Relaxed structures: CdZn5S6

One point defect at a time was put into CdZn5S6: S interstitial; H interstitial; Li interstitial. The perfect cell has 24 atoms. Its lattice was held, and the atoms relaxed.

CdZn5S6 (R3), relaxed in r2SCAN+rVV10 (our DFT code):
{"group": "R3", "cell": {"a": 6.666, "c": 18.914}, "sites": [["Cd", "3a", 0, 0, 0.8349], ["S", "3a", 0, 0, 0.039], ["S", "3a", 0, 0, 0.3776], ["S", "3a", 0, 0, 0.7024], ["S", "9b", 0.0034, 0.646, 0.8771], ["Zn", "3a", 0, 0, 0.163], ["Zn", "3a", 0, 0, 0.5014], ["Zn", "9b", 0.0011, 0.6723, 0.3335]]}

CdZn5S6 (R3), relaxed in LDA (SIESTA):
{"group": "R3", "cell": {"a": 6.613, "c": 18.777}, "sites": [["Cd", "3a", 0, 0, 0.8339], ["S", "3a", 0, 0, 0.0393], ["S", "3a", 0, 0, 0.3778], ["S", "3a", 0, 0, 0.7024], ["S", "9b", 0.0035, 0.6486, 0.877], ["Zn", "3a", 0, 0, 0.1633], ["Zn", "3a", 0, 0, 0.5016], ["Zn", "9b", 0.0002, 0.6719, 0.3335]]}

A neutral S interstitial in CdZn5S6 (R3), 24-atom cell, relaxed in r2SCAN (our DFT code):
25
Lattice="-6.6946 0 0 3.3473 -5.7977 0 3.3473 -1.9326 12.6546" pbc="T T T"
S 0.946 -5.79 2.198
S -2.332 -3.702 2.155
S 1.151 -2.007 2.237
Zn -0.101 -3.853 2.75
Cd 3.298 -5.786 3.077
Zn -3.404 -1.864 3.078
S -0.807 -3.662 4.908
S -3.437 -1.736 5.421
S 3.296 -5.889 5.583
Zn -2.722 -3.792 6.243
S 0.589 -3.841 6.37
Zn 1.255 -6.075 6.519
Zn 1.307 -1.614 6.557
S -2.477 -3.797 8.551
S 1.248 -5.988 8.813
S 1.269 -1.646 8.837
Cd -0.03 -3.813 9.156
Zn 3.38 -5.682 9.58
Zn -3.305 -1.941 9.633
S -0.053 -3.804 11.739
S 3.316 -5.726 11.876
S -3.372 -1.913 11.922
Zn 1.042 -5.7 12.494
Zn 1.051 -1.918 12.526
Zn -2.204 -3.829 12.587

A neutral S interstitial in CdZn5S6 (R3), 24-atom cell, relaxed in PBEsol (our DFT code):
25
Lattice="-6.6475 0 0 3.3237 -5.7569 0 3.3237 -1.919 12.5745" pbc="T T T"
S 0.948 -5.782 2.184
S -2.316 -3.711 2.152
S 1.14 -2.026 2.217
Zn -0.099 -3.873 2.752
Cd 3.28 -5.784 3.057
Zn -3.384 -1.882 3.053
S -0.799 -3.501 4.876
S -3.423 -1.716 5.375
S 3.29 -5.831 5.539
Zn -2.7 -3.752 6.2
S 0.578 -3.806 6.349
Zn 1.249 -6.024 6.451
Zn 1.303 -1.592 6.534
S -2.458 -3.759 8.496
S 1.236 -5.931 8.738
S 1.254 -1.632 8.796
Cd -0.034 -3.781 9.098
Zn 3.349 -5.628 9.52
Zn -3.277 -1.915 9.572
S -0.051 -3.786 11.658
S 3.288 -5.693 11.804
S -3.347 -1.904 11.848
Zn 1.033 -5.666 12.422
Zn 1.042 -1.91 12.441
Zn -2.189 -3.81 12.504

A neutral S interstitial in CdZn5S6 (R3), 24-atom cell, relaxed in r2SCAN+rVV10 (our DFT code):
25
Lattice="-6.6658 0 0 3.3329 -5.7727 0 3.3329 -1.9242 12.6091" pbc="T T T"
S -2.321 -3.69 2.144
S 0.945 -5.773 2.187
S 1.15 -2.005 2.231
Zn -0.097 -3.846 2.739
Cd 3.287 -5.766 3.064
Zn -3.386 -1.862 3.069
S -0.804 -3.631 4.888
S -3.429 -1.72 5.397
S 3.279 -5.864 5.559
Zn -2.72 -3.771 6.213
S 0.589 -3.822 6.35
Zn 1.248 -6.053 6.5
Zn 1.301 -1.599 6.543
S -2.471 -3.777 8.512
S 1.244 -5.963 8.785
S 1.266 -1.634 8.813
Cd -0.033 -3.794 9.113
Zn 3.367 -5.649 9.551
Zn -3.288 -1.936 9.607
S -0.054 -3.789 11.686
S 3.302 -5.702 11.837
S -3.356 -1.908 11.886
Zn 1.037 -5.675 12.445
Zn -2.191 -3.815 12.546
Zn 1.045 -1.913 12.477

A neutral S interstitial in CdZn5S6 (R3), 24-atom cell, relaxed in LDA (SIESTA):
25
Lattice="-6.6129 0 0 3.3065 -5.727 0 3.3065 -1.909 12.5177" pbc="T T T"
S -2.302 -3.735 2.14
S 0.961 -5.783 2.17
S 1.129 -2.049 2.204
Zn -0.097 -3.898 2.769
Cd 3.272 -5.791 3.046
Zn -3.364 -1.907 3.018
S -0.783 -3.364 4.866
S -3.432 -1.682 5.328
S 3.289 -5.782 5.505
Zn -2.699 -3.704 6.155
S 0.586 -3.784 6.339
Zn 1.254 -6.011 6.405
Zn 1.297 -1.563 6.537
S -2.446 -3.728 8.444
S 1.224 -5.89 8.693
S 1.238 -1.618 8.791
Cd -0.043 -3.757 9.043
Zn 3.324 -5.574 9.483
Zn -3.255 -1.904 9.538
S -0.054 -3.772 11.582
S 3.266 -5.667 11.758
S -3.329 -1.902 11.805
Zn 1.023 -5.637 12.363
Zn -2.173 -3.798 12.449
Zn 1.033 -1.908 12.376

A neutral H interstitial in CdZn5S6 (R3), 24-atom cell, spin-polarized, relaxed in r2SCAN (our DFT code):
25
Lattice="-6.6946 0 0 3.3473 -5.7977 0 3.3473 -1.9326 12.6546" pbc="T T T"
S 0.999 -5.842 2.192
S -2.212 -3.742 2.192
S 1.212 -2.011 2.192
Zn 0 -3.865 2.775
Cd 3.347 -5.798 3.056
Zn -3.347 -1.933 3.071
H 0 -3.865 4.447
S -3.347 -1.933 5.43
S 3.347 -5.798 5.575
S 0 -3.865 6.117
Zn 1.156 -5.915 6.368
Zn -2.353 -3.841 6.368
Zn 1.197 -1.839 6.368
S 1.219 -6.001 8.681
S -2.459 -3.853 8.681
S 1.24 -1.742 8.681
Cd 0 -3.865 9.226
Zn 3.347 -5.798 9.515
Zn -3.347 -1.933 9.565
S 3.347 -5.798 11.825
S 0 -3.865 11.776
S -3.347 -1.933 11.869
Zn 1.101 -5.763 12.527
Zn -2.194 -3.87 12.527
Zn 1.093 -1.962 12.527

A neutral H interstitial in CdZn5S6 (R3), 24-atom cell, spin-polarized, relaxed in PBEsol (our DFT code):
25
Lattice="-6.6475 0 0 3.3237 -5.7569 0 3.3237 -1.919 12.5745" pbc="T T T"
S 0.996 -5.802 2.178
S -2.199 -3.719 2.178
S 1.203 -1.993 2.178
Zn 0 -3.838 2.76
Cd 3.324 -5.757 3.036
Zn -3.324 -1.919 3.053
H 0 -3.838 4.44
S -3.324 -1.919 5.394
S 3.324 -5.757 5.533
S 0 -3.838 6.087
Zn 1.149 -5.876 6.326
Zn -2.34 -3.814 6.326
Zn 1.19 -1.824 6.326
S 1.209 -5.956 8.625
S -2.438 -3.826 8.625
S 1.229 -1.732 8.625
Cd 0 -3.838 9.159
Zn 3.324 -5.757 9.46
Zn -3.324 -1.919 9.506
S 0 -3.838 11.689
S 3.324 -5.757 11.756
S -3.324 -1.919 11.795
Zn 1.091 -5.721 12.446
Zn -2.177 -3.841 12.446
Zn 1.086 -1.951 12.446

A neutral H interstitial in CdZn5S6 (R3), 24-atom cell, spin-polarized, relaxed in r2SCAN+rVV10 (our DFT code):
25
Lattice="-6.6658 0 0 3.3329 -5.7727 0 3.3329 -1.9242 12.6091" pbc="T T T"
S 0.993 -5.818 2.184
S -2.202 -3.724 2.184
S 1.209 -2.004 2.184
Zn 0 -3.848 2.767
Cd 3.333 -5.773 3.044
Zn -3.333 -1.924 3.064
H 0 -3.848 4.435
S -3.333 -1.924 5.408
S 3.333 -5.773 5.552
S 0 -3.848 6.102
Zn 1.151 -5.891 6.344
Zn -2.345 -3.824 6.344
Zn 1.193 -1.83 6.344
S 1.215 -5.979 8.649
S -2.453 -3.836 8.649
S 1.238 -1.731 8.649
Cd 0 -3.848 9.183
Zn 3.333 -5.773 9.486
Zn -3.333 -1.924 9.539
S 0 -3.848 11.724
S 3.333 -5.773 11.786
S -3.333 -1.924 11.833
Zn 1.096 -5.736 12.481
Zn -2.183 -3.854 12.481
Zn 1.087 -1.956 12.481

A neutral H interstitial in CdZn5S6 (R3), 24-atom cell, spin-polarized, relaxed in LDA (SIESTA):
25
Lattice="-6.6129 0 0 3.3065 -5.727 0 3.3065 -1.909 12.5177" pbc="T T T"
S 0.997 -5.769 2.166
S -2.189 -3.706 2.166
S 1.191 -1.979 2.166
Zn 0 -3.818 2.783
Cd 3.306 -5.727 3.016
Zn -3.306 -1.909 3.03
H 0 -3.818 4.426
S -3.306 -1.909 5.359
S 3.306 -5.727 5.491
S 0 -3.818 6.097
Zn 1.147 -5.853 6.292
Zn -2.336 -3.794 6.292
Zn 1.188 -1.807 6.292
S 1.201 -5.922 8.587
S -2.423 -3.806 8.587
S 1.222 -1.725 8.587
Cd 0 -3.818 9.108
Zn 3.306 -5.727 9.422
Zn -3.306 -1.909 9.469
S 0 -3.818 11.616
S 3.306 -5.727 11.708
S -3.306 -1.909 11.749
Zn 1.085 -5.688 12.387
Zn -2.162 -3.822 12.387
Zn 1.077 -1.943 12.387

A neutral Li interstitial in CdZn5S6 (R3), 24-atom cell, relaxed in r2SCAN (our DFT code):
25
Lattice="-6.6946 0 0 3.3473 -5.7977 0 3.3473 -1.9326 12.6546" pbc="T T T"
Zn 1.19 -5.761 0.032
Zn -2.38 -3.682 0.002
Li -1.268 -5.832 1.159
S 0.845 -5.777 2.406
S -2.225 -3.773 2.385
S 1.09 -2.054 2.385
Cd 3.216 -5.804 3.303
Zn -3.434 -1.964 3.266
Zn -0.093 -3.84 3.36
S -3.42 -1.94 5.587
S -0.079 -3.854 5.687
S 3.261 -5.802 5.783
Zn 1.01 -5.824 6.415
Zn -2.331 -3.843 6.421
Zn 1.08 -1.927 6.421
S 1.083 -5.915 8.752
S -2.471 -3.865 8.759
S 1.161 -1.81 8.759
Zn 3.256 -5.828 9.524
Cd -0.091 -3.835 9.522
Zn -3.385 -1.931 9.63
S 3.187 -5.914 11.893
S -3.31 -1.927 12.002
S -0.162 -3.731 12.056
Zn 4.27 -4.06 12.651

A neutral Li interstitial in CdZn5S6 (R3), 24-atom cell, relaxed in PBEsol (our DFT code):
25
Lattice="-6.6475 0 0 3.3237 -5.7569 0 3.3237 -1.919 12.5745" pbc="T T T"
Zn 1.186 -5.723 0.038
Zn -2.366 -3.659 0.008
Zn 0.914 -2.115 0.001
Li -1.255 -5.79 1.137
S 0.855 -5.736 2.397
S -2.214 -3.744 2.374
S 1.078 -2.045 2.372
Zn -3.413 -1.942 3.247
Cd 3.21 -5.766 3.279
Zn -0.096 -3.822 3.341
S -3.397 -1.924 5.554
S 3.236 -5.76 5.741
S -0.08 -3.825 5.652
Zn 1.001 -5.779 6.371
Zn -2.314 -3.816 6.377
Zn 1.071 -1.913 6.378
S 1.07 -5.864 8.696
S -2.452 -3.838 8.701
S 1.151 -1.8 8.701
Zn 3.231 -5.788 9.467
Cd -0.094 -3.803 9.465
Zn -3.36 -1.916 9.57
S 3.16 -5.881 11.818
S -3.281 -1.916 11.922
S -0.163 -3.703 11.976

A neutral Li interstitial in CdZn5S6 (R3), 24-atom cell, relaxed in r2SCAN+rVV10 (our DFT code):
25
Lattice="-6.6658 0 0 3.3329 -5.7727 0 3.3329 -1.9242 12.6091" pbc="T T T"
Zn 1.19 -5.738 0.035
Zn -2.374 -3.662 0.001
Li -1.264 -5.805 1.142
S 0.843 -5.751 2.399
S -2.218 -3.754 2.374
S 1.081 -2.049 2.374
Cd 3.205 -5.78 3.291
Zn -3.422 -1.954 3.253
Zn -0.096 -3.825 3.352
S -3.404 -1.931 5.564
S -0.078 -3.836 5.67
S 3.247 -5.777 5.763
Zn 1.005 -5.798 6.392
Zn -2.32 -3.826 6.4
Zn 1.078 -1.919 6.4
S 1.079 -5.889 8.72
S -2.462 -3.848 8.728
S 1.162 -1.801 8.727
Zn 3.243 -5.804 9.493
Cd -0.09 -3.816 9.485
Zn -3.366 -1.922 9.604
S 3.168 -5.897 11.849
S -0.165 -3.71 12.009
S -3.291 -1.92 11.961
Zn 4.248 -4.049 12.605

A neutral Li interstitial in CdZn5S6 (R3), 24-atom cell, relaxed in LDA (SIESTA):
25
Lattice="-6.6129 0 0 3.3065 -5.727 0 3.3065 -1.909 12.5177" pbc="T T T"
Zn 1.224 -5.701 0.044
Zn -2.379 -3.612 0.003
Zn 0.883 -2.143 0.002
Li -1.235 -5.75 1.06
S 0.857 -5.703 2.391
S -2.207 -3.725 2.362
S 1.065 -2.031 2.362
Zn -3.399 -1.927 3.227
Cd 3.201 -5.733 3.256
Zn -0.099 -3.802 3.331
S -3.378 -1.915 5.529
S -0.081 -3.803 5.635
S 3.218 -5.73 5.707
Zn 0.994 -5.748 6.348
Zn -2.304 -3.797 6.358
Zn 1.068 -1.901 6.355
S 1.057 -5.815 8.662
S -2.433 -3.824 8.671
S 1.149 -1.796 8.668
Zn 3.21 -5.765 9.433
Cd -0.097 -3.772 9.441
Zn -3.332 -1.904 9.532
S 3.12 -5.898 11.766
S -0.187 -3.651 11.922
S -3.222 -1.912 11.866
